Relaxed structures: PdAl

In PdAl, every Al atom was replaced by Be, Mg or In. Each began in the structure of PdAl, and the atoms and the lattice relaxed within its symmetry.

PdBe (Pm-3m), relaxed in r2SCAN (VASP):
{"group": "Pm-3m", "cell": {"a": 2.816}, "sites": [["Be", "1a", 0, 0, 0], ["Pd", "1b", 0.5, 0.5, 0.5]]}

PdIn (Pm-3m), relaxed in PBEsol (SIESTA):
{"group": "Pm-3m", "cell": {"a": 3.263}, "sites": [["In", "1a", 0, 0, 0], ["Pd", "1b", 0.5, 0.5, 0.5]]}

PdMg (Pm-3m), held on the lattice of PdAl, relaxed in r2SCAN (VASP):
{"group": "Pm-3m", "cell": {"a": 3.052}, "sites": [["Mg", "1a", 0, 0, 0], ["Pd", "1b", 0.5, 0.5, 0.5]]}

PdMg (Pm-3m), held on the lattice of PdAl, relaxed in PBE (GPAW):
{"group": "Pm-3m", "cell": {"a": 3.079}, "sites": [["Mg", "1a", 0, 0, 0], ["Pd", "1b", 0.5, 0.5, 0.5]]}
